Monoclinic SnGe8C from first principles

SnGe8C was built from SnSi8C (Cm; itself made from Si by substitution) by replacing Si by Ge.

How was it computed?
r2SCAN: meta-GGA DFT (our DFT code), gave the structure
PBEsol: plane-wave DFT (our DFT code), relaxed for itself

Computing times, on virtual CPUs of a shared AMD EPYC server
Method | k-points | One run
r2SCAN (our DFT code) | 8×6×8 | 4.3 min on 2 CPUs
PBEsol (our DFT code) | 8×6×8 | 3.1 min on 1 CPU
r2SCAN+SOC (our DFT code) | 8×6×8 | 5.1 min on 6 CPUs
mBEEF (VASP) | 8×6×8 | not given
HSE06 (our DFT code) | 8×6×8 | 2.4 min on 16 CPUs
One run is the wall time to compute the 10-atom cell from scratch, at fixed geometry with those k-points, plus any analysis of its bands, orbitals and charges, which differs between methods.

The formation energy's elemental references include diamond-cubic C. The hardness isn't simulated, but is estimated as 0.151 times the shear modulus, by Teter's empirical rule. In tests on known covalent crystals, that was typically within 20% of the measured hardness, and at times 50% off. It leaves out the hardening of real samples by alloying, dopants and other defects.

Where are the atoms?
The crystal is monoclinic (Cm). Its primitive cell in JSON:
{"lattice_angstrom": [[0.0, 3.9114, 0.0], [-1.5006, 0.0, 5.3426], [10.2337, -1.9557, 0.0297]], "species": ["C", "Ge", "Ge", "Ge", "Ge", "Ge", "Ge", "Ge", "Ge", "Sn"], "fractional": [[0.0929, 0.3468, 0.1858], [0.6932, 0.9809, 0.3863], [0.8037, 0.2856, 0.6073], [0.5076, 0.7512, 0.0152], [0.5954, 0.1584, 0.1908], [0.2999, 0.54, 0.5997], [0.4028, 0.8828, 0.8057], [0.9071, 0.1455, 0.8142], [0.0129, 0.4908, 0.0258], [0.1846, 0.668, 0.3691]]}

What does the calculation predict?
Method | Formation energy (eV/atom) | Volume per atom (Å³) | Bulk modulus (GPa) | Vickers hardness estimate (GPa)
r2SCAN | 0.247 | 21.40 | 76 | 8.2
PBEsol | 0.240 | 21.29 | 73 | 7.2

It has no band gap in r2SCAN. It has none in HSE06 either. The machine-learned potential MACE-MPA-0 disagrees on the Vickers hardness estimate, giving 4.8 GPa.

What is known of its stability?
At 0 K, PBEsol finds no imaginary vibration at the zone centre. In r2SCAN it is unstable against its elements.